Relaxed structures: HfTiZr2O8

In HfTiZr2O8, one Zr atom in 6 was replaced by Y or Sb. All runs used one cell of 36 atoms, in which the atoms and the lattice relaxed.

Y substituting for Zr in HfTiZr2O8 (C222), 1 in 6, spin-polarized, relaxed in r2SCAN:
36
Lattice="-0.0329 -7.9541 0.0152 5.9354 -1.9536 -5.2467 5.92 -1.974 5.237" pbc="T T T"
Zr 5.906 -5.908 -5.228
O 5.954 -7.843 -4.626
O 5.897 -4 -4.532
O 5.911 -5.875 -2.955
O 5.918 -2.01 -2.825
Hf 5.951 -7.86 -2.577
Ti 5.881 -4.05 -2.587
O 3.954 -8.042 -2.237
O 7.978 -7.972 -2.171
O 3.985 -3.915 -2.173
O 7.778 -3.817 -2.243
O 2.034 -7.902 -0.701
O 9.88 -7.912 -0.591
O 5.9 -4.071 -0.553
O 9.788 -3.958 -0.62
O 5.939 -7.842 -0.484
O 1.957 -3.953 -0.533
Zr 3.937 -7.929 -0.018
Zr 7.94 -7.945 0.029
Zr 3.945 -3.988 0.019
Zr 7.862 -3.923 -0.002
O 7.921 -5.936 0.53
O 3.94 -1.972 0.489
O 7.857 -9.912 0.563
O 3.901 -5.958 0.593
O 7.95 -7.981 2.185
O 3.924 -7.88 2.165
O 3.894 -4.014 2.176
O 7.876 -3.893 2.158
Ti 7.814 -9.923 2.604
Ti 3.935 -5.97 2.605
Hf 7.875 -5.927 2.607
Hf 3.919 -1.962 2.588
O 5.947 -9.918 2.921
O 5.845 -5.936 3.063
Y 5.941 -1.988 5.211

Y substituting for Zr in HfTiZr2O8 (C222), 1 in 6, spin-polarized, relaxed in PBEsol:
36
Lattice="-0.027 -7.9144 0.0112 5.9278 -1.9508 -5.231 5.9089 -1.9659 5.2154" pbc="T T T"
Zr 5.904 -5.891 -5.199
O 5.964 -7.818 -4.627
O 5.908 -3.991 -4.53
O 5.888 -5.857 -2.952
O 5.905 -2.014 -2.859
Hf 5.952 -7.865 -2.585
Ti 5.869 -3.992 -2.594
O 3.935 -7.977 -2.248
O 7.976 -7.917 -2.165
O 3.972 -3.918 -2.167
O 7.779 -3.84 -2.234
O 2.039 -7.861 -0.699
O 9.868 -7.877 -0.589
O 5.894 -4.021 -0.558
O 9.777 -3.947 -0.613
O 5.928 -7.834 -0.491
O 1.958 -3.936 -0.524
Zr 3.936 -7.887 -0.016
Zr 7.927 -7.908 0.015
Zr 3.945 -3.969 0.011
Zr 7.851 -3.909 -0.012
Y 0.024 -0.02 -0.015
O 7.891 -5.911 0.523
O 3.928 -1.963 0.484
O 7.853 -9.867 0.552
O 3.914 -5.928 0.588
O 7.933 -7.947 2.174
O 3.911 -7.841 2.153
O 3.901 -3.999 2.167
O 7.875 -3.877 2.151
Ti 7.799 -9.874 2.59
Ti 3.937 -5.932 2.602
Hf 7.859 -5.902 2.602
Hf 3.915 -1.956 2.581
O 5.941 -9.873 2.908
O 5.835 -5.911 3.054

Sb substituting for Zr in HfTiZr2O8 (C222), 1 in 6, spin-polarized, relaxed in r2SCAN:
36
Lattice="0.0043 -7.9119 0.0167 5.9391 -1.9701 -5.1938 5.9213 -1.9922 5.1819" pbc="T T T"
O 5.94 -7.928 -4.711
O 5.939 -3.94 -4.638
O 5.935 -5.9 -3.062
O 5.939 -2.013 -3.09
Hf 5.941 -7.879 -2.584
Ti 5.921 -3.928 -2.636
O 7.973 -7.919 -2.165
O 4.022 -3.949 -2.18
O 7.857 -3.933 -2.159
O 3.913 -7.898 -2.139
O 9.893 -7.92 -0.581
O 5.931 -3.976 -0.564
O 1.976 -7.918 -0.537
O 5.947 -7.923 -0.508
O 1.989 -3.96 -0.511
O 9.893 -3.966 -0.488
Zr 3.956 -7.901 0.018
Zr 7.944 -7.949 0.014
Zr 3.99 -3.987 0.001
Zr 7.87 -3.941 0.013
O 7.917 -5.946 0.514
O 3.971 -1.986 0.518
O 7.915 -9.898 0.585
O 3.963 -5.944 0.582
O 7.908 -7.979 2.183
O 3.941 -7.86 2.181
O 3.949 -4.019 2.17
O 7.876 -3.901 2.178
Ti 7.905 -9.895 2.631
Ti 3.945 -5.938 2.598
Hf 7.905 -5.94 2.59
Hf 3.911 -1.984 2.591
O 5.867 -5.934 3.011
O 5.965 -9.892 3.099
Zr 5.914 -5.94 5.17
Sb 5.931 -2.006 5.172

Sb substituting for Zr in HfTiZr2O8 (C222), 1 in 6, spin-polarized, relaxed in PBEsol:
36
Lattice="0.0045 -7.885 0.0133 5.9228 -1.9659 -5.1973 5.9059 -1.9833 5.1846" pbc="T T T"
O 5.928 -7.879 -4.686
O 5.922 -3.951 -4.608
O 5.921 -2.021 -3.052
O 5.916 -5.865 -3.047
Hf 5.925 -7.859 -2.582
Ti 5.906 -3.932 -2.611
O 7.954 -7.888 -2.162
O 4.007 -3.947 -2.169
O 7.828 -3.93 -2.159
O 3.902 -7.867 -2.147
O 1.994 -7.891 -0.573
O 9.865 -7.892 -0.588
O 5.911 -3.958 -0.575
O 5.933 -7.894 -0.507
O 9.845 -3.952 -0.513
O 1.98 -3.944 -0.515
Zr 3.949 -7.871 0.013
Zr 7.924 -7.917 0.008
Zr 3.969 -3.971 0
Zr 7.852 -3.929 0.007
Sb 0.015 -0.02 -0.008
O 7.887 -5.924 0.512
O 3.957 -1.978 0.512
O 7.892 -9.863 0.581
O 3.957 -5.92 0.582
O 7.896 -7.95 2.168
O 3.922 -7.831 2.169
O 3.934 -4.006 2.162
O 7.87 -3.889 2.164
Ti 7.891 -9.86 2.612
Ti 3.933 -5.916 2.597
Hf 7.883 -5.92 2.589
Hf 3.905 -1.975 2.586
O 5.851 -5.912 3.019
O 5.96 -9.861 3.058
Zr 5.896 -5.916 5.173
